Relaxed structures: Hf5Ga3

The amount of Nb in Hf5Ga3 was varied, by putting it in place of one Hf atom (15-fold site) in cells of 32 and 16 atoms. In each cell the atoms and the lattice relaxed.

Hf5Ga3 (P63/mcm), relaxed in MS2 (GPAW):
{"group": "P6_3/mcm", "cell": {"a": 7.931, "c": 5.622}, "sites": [["Ga", "6g", 0, 0.3942, 0.75], ["Hf", "4d", "1/3", "2/3", 0], ["Hf", "6g", 0, 0.2408, 0.25]]}

Nb substituting for Hf (15-fold site) in Hf5Ga3 (P63/mcm), 5% Nb, relaxed in PBE (GPAW):
{"group": "Amm2", "cell": {"a": 11.371, "b": 13.881, "c": 8.013}, "sites": [["Ga", "2a", 0, 0, 0.6072], ["Ga", "2b", 0.5, 0, 0.6039], ["Ga", "4c", 0.2549, 0, 0.3936], ["Ga", "4d", 0, 0.1974, 0.1964], ["Ga", "4e", 0.5, 0.1931, 0.1965], ["Ga", "8f", 0.2496, 0.1967, 0.8035], ["Hf", "2a", 0, 0, 0.2394], ["Hf", "4c", 0.25, 0, 0.7584], ["Hf", "4d", 0, 0.1207, 0.8794], ["Hf", "4e", 0.5, 0.1203, 0.8799], ["Hf", "8f", 0.1255, 0.1654, 0.4992], ["Hf", "8f", 0.2531, 0.1205, 0.1211], ["Hf", "8f", 0.3758, 0.1677, 0.5001], ["Nb", "2b", 0.5, 0, 0.2454]]}

Nb substituting for Hf (15-fold site) in Hf5Ga3 (P63/mcm), 10% Nb, relaxed in PBE (GPAW):
16
Lattice="0 0 -5.6575 4.0016 -6.9302 0 -8.0032 0 0" pbc="T T T"
Hf -0.006 -4.623 -5.654
Hf -4.007 -2.307 -5.654
Hf -4.961 -5.261 -4.243
Ga -2.431 -4.242 -4.243
Ga -6.432 -2.688 -4.243
Hf -0.959 -1.669 -4.243
Nb -6.057 0 -4.243
Ga -3.164 0 -4.243
Hf -0.006 -4.623 -2.833
Hf -4.007 -2.307 -2.833
Hf -3.029 -5.262 -1.414
Ga -5.573 -4.205 -1.414
Ga -1.571 -2.725 -1.414
Hf -7.03 -1.668 -1.414
Ga -4.852 0 -1.414
Hf -1.938 0 -1.414

Nb substituting for Hf (15-fold site) in Hf5Ga3 (P63/mcm), 10% Nb, relaxed in MS2 (GPAW):
16
Lattice="0 0 -5.5657 3.9546 -6.8592 0 -7.9091 0 0" pbc="T T T"
Hf -0.006 -4.579 -5.562
Hf -3.961 -2.28 -5.562
Hf -4.901 -5.21 -4.174
Ga -2.401 -4.187 -4.174
Ga -6.356 -2.672 -4.174
Hf -0.946 -1.649 -4.174
Nb -5.995 0 -4.174
Ga -3.129 0 -4.174
Hf -0.006 -4.579 -2.787
Hf -3.961 -2.28 -2.787
Hf -2.993 -5.209 -1.391
Ga -5.509 -4.158 -1.391
Ga -1.554 -2.701 -1.391
Hf -6.948 -1.65 -1.391
Ga -4.79 0 -1.391
Hf -1.907 0 -1.391
